Relaxed structures: GeSc2Te4

In GeSc2Te4, one Ge atom in 5 was replaced by Al or In. All runs used one cell of 35 atoms, in which the atoms and the lattice relaxed.

Al substituting for Ge in GeSc2Te4 (I-4m2), 1 in 5, relaxed in PBE:
{"group": "I-4", "cell": {"a": 13.213, "c": 11.723}, "sites": [["Al", "2a", 0, 0, 0], ["Ge", "8g", 0.1022, 0.6996, 0.4986], ["Sc", "2b", 0, 0, 0.5], ["Sc", "2c", 0, 0.5, 0.25], ["Sc", "8g", 0.0997, 0.2005, 0.7495], ["Sc", "8g", 0.1006, 0.6992, 0.9996], ["Te", "4e", 0, 0, 0.2522], ["Te", "4f", 0, 0.5, 0.0004], ["Te", "8g", 0.0969, 0.1941, 0.9994], ["Te", "8g", 0.0986, 0.2005, 0.5], ["Te", "8g", 0.1006, 0.7001, 0.7539], ["Te", "8g", 0.1007, 0.6997, 0.2459]]}

Al substituting for Ge in GeSc2Te4 (I-4m2), 1 in 5, relaxed in r2SCAN:
{"group": "I-4", "cell": {"a": 13.181, "c": 11.698}, "sites": [["Al", "2a", 0, 0, 0], ["Ge", "8g", 0.1009, 0.6999, 0.4967], ["Sc", "2b", 0, 0, 0.5], ["Sc", "2c", 0, 0.5, 0.25], ["Sc", "8g", 0.0992, 0.2008, 0.7496], ["Sc", "8g", 0.1004, 0.6994, 0.9992], ["Te", "4e", 0, 0, 0.2521], ["Te", "4f", 0, 0.5, 0.001], ["Te", "8g", 0.0968, 0.194, 0.9989], ["Te", "8g", 0.0989, 0.2005, 0.5005], ["Te", "8g", 0.1005, 0.7, 0.2463], ["Te", "8g", 0.1007, 0.7, 0.7537]]}

In substituting for Ge in GeSc2Te4 (I-4m2), 1 in 5, relaxed in PBE:
{"group": "I-4", "cell": {"a": 13.27, "c": 11.825}, "sites": [["Ge", "8g", 0.0985, 0.7009, 0.5027], ["In", "2a", 0, 0, 0], ["Sc", "2b", 0, 0, 0.5], ["Sc", "2c", 0, 0.5, 0.25], ["Sc", "8g", 0.0999, 0.6994, 0.0007], ["Sc", "8g", 0.1018, 0.2007, 0.7486], ["Te", "4e", 0, 0, 0.261], ["Te", "4f", 0, 0.5, 0.002], ["Te", "8g", 0.0979, 0.7006, 0.2455], ["Te", "8g", 0.0993, 0.7015, 0.7548], ["Te", "8g", 0.1022, 0.1998, 0.5012], ["Te", "8g", 0.1033, 0.2058, 0.9967]]}

In substituting for Ge in GeSc2Te4 (I-4m2), 1 in 5, relaxed in r2SCAN (doubtful: the cells may differ in a second way, such as a distortion that only some of them made, so their differences needn't come from the stated change):
{"group": "I-4", "cell": {"a": 13.227, "c": 11.843}, "sites": [["Ge", "8g", 0.0976, 0.7006, 0.5169], ["In", "2a", 0, 0, 0], ["Sc", "2b", 0, 0, 0.5], ["Sc", "2c", 0, 0.5, 0.25], ["Sc", "8g", 0.0999, 0.6992, 0.0043], ["Sc", "8g", 0.1037, 0.1984, 0.7493], ["Te", "4e", 0, 0, 0.2601], ["Te", "4f", 0, 0.5, 0.0023], ["Te", "8g", 0.0986, 0.7013, 0.7552], ["Te", "8g", 0.0988, 0.6996, 0.2442], ["Te", "8g", 0.1015, 0.1999, 0.5032], ["Te", "8g", 0.1031, 0.2048, 0.9962]]}
